Relaxed structures: Ba2Ta15O32

In Ba2Ta15O32, a fraction x of the Ba atoms was replaced by Pb. Every composition used one cell of 49 atoms with 2 of these sites, and the atoms and the lattice relaxed.

Ba2Ta15O32 (R-3), relaxed in r2SCAN (our DFT code):
{"group": "R-3", "cell": {"a": 7.8, "c": 35.612}, "sites": [["Ba", "6c", 0, 0, 0.3603], ["O", "6c", 0, 0, 0.2377], ["O", "18f", 0.0104, 0.2146, 0.0317], ["O", "18f", 0.0297, 0.2351, 0.4314], ["O", "18f", 0.0589, 0.2337, 0.2929], ["O", "18f", 0.0599, 0.2363, 0.8958], ["O", "18f", 0.0722, 0.238, 0.1668], ["Ta", "3a", 0, 0, 0], ["Ta", "6c", 0, 0, 0.1389], ["Ta", "18f", 0.0234, 0.2148, 0.5323], ["Ta", "18f", 0.0696, 0.4741, 0.401]]}

Ba2Ta15O32 (R-3), relaxed in PBEsol (our DFT code):
{"group": "R-3", "cell": {"a": 7.762, "c": 35.538}, "sites": [["Ba", "6c", 0, 0, 0.3601], ["O", "6c", 0, 0, 0.2379], ["O", "18f", 0.0147, 0.7973, 0.0317], ["O", "18f", 0.0318, 0.7962, 0.4315], ["O", "18f", 0.0587, 0.8244, 0.2937], ["O", "18f", 0.0599, 0.8236, 0.8961], ["O", "18f", 0.0675, 0.829, 0.1671], ["Ta", "3a", 0, 0, 0], ["Ta", "6c", 0, 0, 0.1386], ["Ta", "18f", 0.0257, 0.8082, 0.5325], ["Ta", "18f", 0.0702, 0.5962, 0.4006]]}

Ba2Ta15O32 (R-3), relaxed in vdW-DF3-opt2 (Quantum ESPRESSO):
{"group": "R-3", "cell": {"a": 7.8, "c": 35.625}, "sites": [["Ba", "6c", 0, 0, 0.3608], ["O", "6c", 0, 0, 0.2377], ["O", "18f", 0.0176, 0.2189, 0.0318], ["O", "18f", 0.0319, 0.2353, 0.4313], ["O", "18f", 0.0583, 0.2344, 0.2938], ["O", "18f", 0.0595, 0.2358, 0.8962], ["O", "18f", 0.0671, 0.2384, 0.1671], ["Ta", "3a", 0, 0, 0], ["Ta", "6c", 0, 0, 0.1386], ["Ta", "18f", 0.0259, 0.2171, 0.5325], ["Ta", "18f", 0.07, 0.474, 0.4005]]}

Ba2Ta15O32 (R-3), relaxed in HSE06 (our DFT code):
{"group": "R-3", "cell": {"a": 7.802, "c": 35.621}, "sites": [["Ba", "6c", 0, 0, 0.3597], ["O", "6c", 0, 0, 0.2377], ["O", "18f", 0.006, 0.2119, 0.0317], ["O", "18f", 0.0285, 0.2352, 0.4315], ["O", "18f", 0.0595, 0.2332, 0.2924], ["O", "18f", 0.0602, 0.2366, 0.8956], ["O", "18f", 0.0753, 0.2382, "1/6"], ["Ta", "3a", 0, 0, 0], ["Ta", "6c", 0, 0, 0.1389], ["Ta", "18f", 0.0224, 0.2138, 0.5322], ["Ta", "18f", 0.0698, 0.4738, 0.4013]]}

Ba2Ta15O32 (R-3), relaxed in HSEsol (our DFT code):
{"group": "R-3", "cell": {"a": 7.743, "c": 35.323}, "sites": [["Ba", "6c", 0, 0, 0.3601], ["O", "6c", 0, 0, 0.2378], ["O", "18f", 0.011, 0.7959, 0.0317], ["O", "18f", 0.0298, 0.7944, 0.4314], ["O", "18f", 0.0589, 0.8256, 0.293], ["O", "18f", 0.0596, 0.8235, 0.8958], ["O", "18f", 0.0719, 0.8338, 0.1668], ["Ta", "3a", 0, 0, 0], ["Ta", "6c", 0, 0, 0.1389], ["Ta", "18f", 0.0239, 0.8086, 0.5323], ["Ta", "18f", 0.0698, 0.5963, 0.401]]}

BaPbTa15O32 (R3), relaxed in PBEsol (our DFT code) (doubtful: two programs disagree under PBEsol):
{"group": "R3", "cell": {"a": 7.761, "c": 35.555}, "sites": [["Ba", "3a", 0, 0, 0.6417], ["O", "3a", 0, 0, 0.2385], ["O", "3a", 0, 0, 0.7622], ["O", "9b", 0.0138, 0.7969, 0.0315], ["O", "9b", 0.033, 0.7937, 0.4328], ["O", "9b", 0.0572, 0.8267, 0.295], ["O", "9b", 0.0575, 0.8218, 0.8965], ["O", "9b", 0.0672, 0.8293, 0.1671], ["O", "9b", 0.1302, 0.4299, 0.2355], ["O", "9b", 0.1312, 0.4497, 0.6347], ["O", "9b", 0.156, 0.4298, 0.7705], ["O", "9b", 0.1579, 0.4347, 0.3731], ["O", "9b", 0.1612, 0.4284, 0.5], ["Pb", "3a", 0, 0, 0.3486], ["Ta", "3a", 0, 0, 0.0006], ["Ta", "3a", 0, 0, 0.1381], ["Ta", "3a", 0, 0, 0.8612], ["Ta", "9b", 0.0258, 0.8081, 0.5324], ["Ta", "9b", 0.0649, 0.8028, 0.734], ["Ta", "9b", 0.1373, 0.4007, 0.9323], ["Ta", "9b", 0.1419, 0.4488, 0.1343]]}

BaPbTa15O32 (R3), relaxed in vdW-DF3-opt2 (Quantum ESPRESSO):
{"group": "R3", "cell": {"a": 7.797, "c": 35.59}, "sites": [["Ba", "3a", 0, 0, 0.3596], ["O", "3a", 0, 0, 0.2378], ["O", "3a", 0, 0, 0.7617], ["O", "9b", 0.0188, 0.2191, 0.032], ["O", "9b", 0.034, 0.2365, 0.4309], ["O", "9b", 0.0563, 0.2327, 0.2939], ["O", "9b", 0.0595, 0.2363, 0.8963], ["O", "9b", 0.0656, 0.2382, 0.1668], ["O", "9b", 0.1279, 0.6996, 0.2342], ["O", "9b", 0.1317, 0.6844, 0.6352], ["O", "9b", 0.1554, 0.7241, 0.77], ["O", "9b", 0.1597, 0.7233, 0.3712], ["O", "9b", 0.1623, 0.7335, 0.4995], ["Pb", "3a", 0, 0, 0.6497], ["Ta", "3a", 0, 0, 0.1387], ["Ta", "3a", 0, 0, 0.8619], ["Ta", "3a", 0, 0, 0.9995], ["Ta", "9b", 0.0266, 0.2175, 0.5325], ["Ta", "9b", 0.0677, 0.4714, 0.4007], ["Ta", "9b", 0.1365, 0.7322, 0.9329], ["Ta", "9b", 0.1421, 0.6927, 0.1342]]}

BaPbTa15O32 (R3), relaxed in HSE06 (our DFT code):
{"group": "R3", "cell": {"a": 7.803, "c": 35.624}, "sites": [["Ba", "3a", 0, 0, 0.3578], ["O", "3a", 0, 0, 0.2375], ["O", "3a", 0, 0, 0.7616], ["O", "9b", 0.0059, 0.2115, 0.032], ["O", "9b", 0.0307, 0.2368, 0.4311], ["O", "9b", 0.0575, 0.2303, 0.2924], ["O", "9b", 0.0599, 0.2369, 0.8956], ["O", "9b", 0.0738, 0.2381, 0.1663], ["O", "9b", 0.1242, 0.6967, 0.2338], ["O", "9b", 0.1271, 0.6714, 0.6351], ["O", "9b", 0.1551, 0.7245, 0.7707], ["O", "9b", 0.1629, 0.7247, 0.3726], ["O", "9b", 0.1706, 0.7417, 0.4999], ["Pb", "3a", 0, 0, 0.6532], ["Ta", "3a", 0, 0, 0.1392], ["Ta", "3a", 0, 0, 0.8617], ["Ta", "3a", 0, 0, 0.9992], ["Ta", "9b", 0.0235, 0.2143, 0.5323], ["Ta", "9b", 0.0666, 0.4702, 0.4017], ["Ta", "9b", 0.1363, 0.7317, 0.932], ["Ta", "9b", 0.142, 0.6891, 0.1345]]}

BaPbTa15O32 (R3), relaxed in HSEsol (our DFT code):
{"group": "R3", "cell": {"a": 7.743, "c": 35.323}, "sites": [["Ba", "3a", 0, 0, 0.3583], ["O", "3a", 0, 0, 0.2376], ["O", "3a", 0, 0, 0.7615], ["O", "9b", 0.0111, 0.2147, 0.0319], ["O", "9b", 0.0321, 0.2369, 0.431], ["O", "9b", 0.0569, 0.2308, 0.293], ["O", "9b", 0.0593, 0.2365, 0.8959], ["O", "9b", 0.0704, 0.238, 0.1665], ["O", "9b", 0.1252, 0.6979, 0.2339], ["O", "9b", 0.1289, 0.6767, 0.6352], ["O", "9b", 0.1551, 0.7239, 0.7704], ["O", "9b", 0.1623, 0.724, 0.3719], ["O", "9b", 0.1673, 0.7384, 0.4997], ["Pb", "3a", 0, 0, 0.6522], ["Ta", "3a", 0, 0, 0.1391], ["Ta", "3a", 0, 0, 0.8617], ["Ta", "3a", 0, 0, 0.9993], ["Ta", "9b", 0.0248, 0.2156, 0.5324], ["Ta", "9b", 0.0668, 0.4703, 0.4014], ["Ta", "9b", 0.1361, 0.7317, 0.9323], ["Ta", "9b", 0.1422, 0.6907, 0.1344]]}

Pb2Ta15O32 (R-3), relaxed in PBEsol (our DFT code) (doubtful: two programs disagree under PBEsol):
{"group": "R-3", "cell": {"a": 7.761, "c": 35.603}, "sites": [["O", "6c", 0, 0, 0.2384], ["O", "18f", 0.0133, 0.7974, 0.0318], ["O", "18f", 0.0342, 0.7945, 0.4325], ["O", "18f", 0.0555, 0.8269, 0.2949], ["O", "18f", 0.0577, 0.821, 0.8965], ["O", "18f", 0.066, 0.8284, 0.1668], ["Pb", "6c", 0, 0, 0.3472], ["Ta", "3a", 0, 0, 0], ["Ta", "6c", 0, 0, 0.1382], ["Ta", "18f", 0.0263, 0.8084, 0.5323], ["Ta", "18f", 0.0646, 0.7995, 0.7344]]}

Pb2Ta15O32 (R-3), relaxed in vdW-DF3-opt2 (Quantum ESPRESSO):
{"group": "R-3", "cell": {"a": 7.796, "c": 35.584}, "sites": [["O", "6c", 0, 0, 0.2384], ["O", "18f", 0.0184, 0.7995, 0.0318], ["O", "18f", 0.0347, 0.7955, 0.4321], ["O", "18f", 0.055, 0.8262, 0.2954], ["O", "18f", 0.0576, 0.8215, 0.8968], ["O", "18f", 0.0654, 0.8278, 0.1669], ["Pb", "6c", 0, 0, 0.3491], ["Ta", "3a", 0, 0, 0], ["Ta", "6c", 0, 0, 0.1382], ["Ta", "18f", 0.0266, 0.809, 0.5325], ["Ta", "18f", 0.0653, 0.8004, 0.734]]}

Pb2Ta15O32 (R-3), relaxed in HSE06 (our DFT code):
{"group": "R-3", "cell": {"a": 7.808, "c": 35.655}, "sites": [["O", "6c", 0, 0, 0.2382], ["O", "18f", 0.0029, 0.2092, 0.0319], ["O", "18f", 0.0314, 0.2399, 0.4325], ["O", "18f", 0.0568, 0.2264, 0.2938], ["O", "18f", 0.058, 0.2367, 0.8959], ["O", "18f", 0.0738, 0.2376, 0.1664], ["Pb", "6c", 0, 0, 0.3454], ["Ta", "3a", 0, 0, 0], ["Ta", "6c", 0, 0, 0.1387], ["Ta", "18f", 0.0233, 0.2141, 0.5321], ["Ta", "18f", 0.0653, 0.2656, 0.7352]]}
